Relaxed structures: HfSbTe

One point defect at a time was put into HfSbTe: Sb vacancy; Te vacancy; Hf vacancy. The perfect cell has 30 atoms. Its lattice was held, and the atoms relaxed.

HfSbTe (C2/m), relaxed in r2SCAN:
{"group": "C2/m", "cell": {"a": 6.973, "b": 13.53, "c": 3.904, "beta": 124.05}, "sites": [["Hf", "4g", 0, 0.372, 0], ["Sb", "4i", 0.2435, 0, 0.2437], ["Te", "4h", 0, 0.21, 0.5]]}

HfSbTe (C2/m), relaxed in PBEsol:
{"group": "C2/m", "cell": {"a": 6.894, "b": 13.362, "c": 3.838, "beta": 123.83}, "sites": [["Hf", "4g", 0, 0.3718, 0], ["Sb", "4i", 0.2429, 0, 0.2431], ["Te", "4h", 0, 0.208, 0.5]]}

A neutral Sb vacancy in HfSbTe (C2/m), 30-atom cell, relaxed in r2SCAN:
29
Lattice="-5.8565 -2.8889 -6.765 -5.8565 -2.8889 6.765 -7.8086 5.7778 0" pbc="T T T"
Hf -11.737 0.008 -5.034
Hf -7.938 0.042 -4.933
Te -7.71 -2.842 -4.007
Te -11.731 2.92 -3.939
Te -13.671 0.009 -2.835
Te -9.828 0.017 -2.784
Te -5.853 0.012 -2.816
Hf -9.618 -2.856 -1.851
Hf -13.649 2.885 -1.724
Hf -9.768 2.896 -1.725
Sb -11.7 -2.005 0
Sb -3.896 -1.473 0
Sb -15.636 -1.405 0
Sb -7.802 -1.384 0
Sb -11.736 1.32 0
Sb -3.832 1.431 0
Sb -15.699 1.454 0
Sb -7.805 1.531 0
Sb -7.806 4.501 0
Hf -13.649 2.885 1.724
Hf -9.768 2.896 1.725
Hf -9.618 -2.856 1.851
Te -13.671 0.009 2.835
Te -9.828 0.017 2.784
Te -5.853 0.012 2.816
Te -11.731 2.92 3.939
Te -7.71 -2.842 4.007
Hf -7.938 0.042 4.933
Hf -11.737 0.008 5.034

A neutral Sb vacancy in HfSbTe (C2/m), 30-atom cell, relaxed in PBEsol:
29
Lattice="-5.7569 -2.8637 -6.6811 -5.7569 -2.8637 6.6811 -7.6758 5.7273 0" pbc="T T T"
Hf -11.529 0.01 -4.969
Hf -7.787 0.025 -4.892
Te -7.588 -2.832 -3.973
Te -11.533 2.882 -3.914
Te -13.436 -0.001 -2.774
Te -5.756 0.003 -2.764
Te -9.648 0.015 -2.731
Hf -9.471 -2.835 -1.811
Hf -13.425 2.848 -1.701
Hf -9.602 2.869 -1.702
Sb -11.502 -1.852 0
Sb -15.375 -1.384 0
Sb -7.662 -1.354 0
Sb -3.833 -1.447 0
Sb -11.531 1.275 0
Sb -15.43 1.423 0
Sb -3.779 1.395 0
Sb -7.67 1.512 0
Sb -7.674 4.525 0
Hf -13.425 2.848 1.701
Hf -9.602 2.869 1.702
Hf -9.471 -2.835 1.811
Te -9.648 0.015 2.731
Te -13.436 -0.001 2.774
Te -5.756 0.003 2.764
Te -11.533 2.882 3.914
Te -7.588 -2.832 3.973
Hf -7.787 0.025 4.892
Hf -11.529 0.01 4.969

A neutral Te vacancy in HfSbTe (C2/m), 30-atom cell, relaxed in r2SCAN:
{"group": "C2", "cell": {"a": 13.06, "b": 13.53, "c": 9.714, "beta": 117.25}, "sites": [["Hf", "2a", 0, 0.1737, 0], ["Hf", "2a", 0, 0.4276, 0], ["Hf", "4c", 0.1015, 0.6726, 0.4012], ["Hf", "4c", 0.1071, 0.9205, 0.3956], ["Hf", "4c", 0.2005, 0.429, 0.8039], ["Hf", "4c", 0.2093, 0.1734, 0.8184], ["Sb", "4c", 0.0012, 0.2972, 0.745], ["Sb", "4c", 0.0978, 0.8002, 0.1443], ["Sb", "4c", 0.1018, 0.8026, 0.6519], ["Sb", "4c", 0.1924, 0.2941, 0.5507], ["Sb", "4c", 0.2023, 0.3029, 0.0582], ["Te", "2b", 0, 0.5117, 0.5], ["Te", "4c", 0.0947, 0.0129, 0.8891], ["Te", "4c", 0.097, 0.5901, 0.8952], ["Te", "4c", 0.1972, 0.0894, 0.3011], ["Te", "4c", 0.2074, 0.5128, 0.3075]]}

A neutral Te vacancy in HfSbTe (C2/m), 30-atom cell, relaxed in PBEsol:
{"group": "C2", "cell": {"a": 12.86, "b": 13.362, "c": 9.577, "beta": 116.82}, "sites": [["Hf", "2a", 0, 0.173, 0], ["Hf", "2a", 0, 0.4279, 0], ["Hf", "4c", 0.1012, 0.6727, 0.401], ["Hf", "4c", 0.1051, 0.9229, 0.3974], ["Hf", "4c", 0.2009, 0.4293, 0.8036], ["Hf", "4c", 0.2083, 0.1722, 0.8153], ["Sb", "4c", 0.0006, 0.2971, 0.7444], ["Sb", "4c", 0.0972, 0.8008, 0.1447], ["Sb", "4c", 0.1022, 0.802, 0.6529], ["Sb", "4c", 0.1932, 0.2954, 0.5496], ["Sb", "4c", 0.2025, 0.3023, 0.0577], ["Te", "2b", 0, 0.5093, 0.5], ["Te", "4c", 0.0957, 0.0102, 0.8915], ["Te", "4c", 0.0971, 0.5923, 0.8955], ["Te", "4c", 0.1974, 0.0916, 0.3014], ["Te", "4c", 0.2055, 0.51, 0.3058]]}

A neutral Hf vacancy in HfSbTe (C2/m), 30-atom cell, relaxed in r2SCAN:
{"group": "C2", "cell": {"a": 13.06, "b": 13.53, "c": 9.714, "beta": 117.25}, "sites": [["Hf", "2b", 0, 0.773, 0.5], ["Hf", "4c", 0.0993, 0.5291, 0.8983], ["Hf", "4c", 0.1002, 0.27, 0.8997], ["Hf", "4c", 0.1994, 0.0293, 0.3018], ["Hf", "4c", 0.2065, 0.766, 0.2976], ["Sb", "4c", 0.0014, 0.9043, 0.7464], ["Sb", "4c", 0.0983, 0.3995, 0.6465], ["Sb", "4c", 0.1023, 0.3988, 0.1531], ["Sb", "4c", 0.196, 0.8992, 0.0451], ["Sb", "4c", 0.2001, 0.9009, 0.5541], ["Te", "2a", 0, 0.1098, 0], ["Te", "2a", 0, 0.6926, 0], ["Te", "4c", 0.1009, 0.6098, 0.3989], ["Te", "4c", 0.1052, 0.1955, 0.3994], ["Te", "4c", 0.1981, 0.6902, 0.7983], ["Te", "4c", 0.2019, 0.1055, 0.8077]]}

A neutral Hf vacancy in HfSbTe (C2/m), 30-atom cell, relaxed in PBEsol:
{"group": "C2", "cell": {"a": 12.86, "b": 13.362, "c": 9.577, "beta": 116.82}, "sites": [["Hf", "2b", 0, 0.7724, 0.5], ["Hf", "4c", 0.0986, 0.5282, 0.8983], ["Hf", "4c", 0.1008, 0.2693, 0.8989], ["Hf", "4c", 0.1998, 0.0294, 0.3008], ["Hf", "4c", 0.2045, 0.7677, 0.299], ["Sb", "4c", 0.0036, 0.9065, 0.7454], ["Sb", "4c", 0.0983, 0.3994, 0.6458], ["Sb", "4c", 0.1028, 0.3974, 0.154], ["Sb", "4c", 0.1953, 0.899, 0.0446], ["Sb", "4c", 0.1988, 0.9035, 0.5561], ["Te", "2a", 0, 0.1077, 0], ["Te", "2a", 0, 0.6947, 0], ["Te", "4c", 0.1007, 0.6076, 0.3994], ["Te", "4c", 0.1026, 0.1948, 0.4012], ["Te", "4c", 0.1983, 0.6919, 0.7987], ["Te", "4c", 0.2035, 0.1035, 0.8065]]}
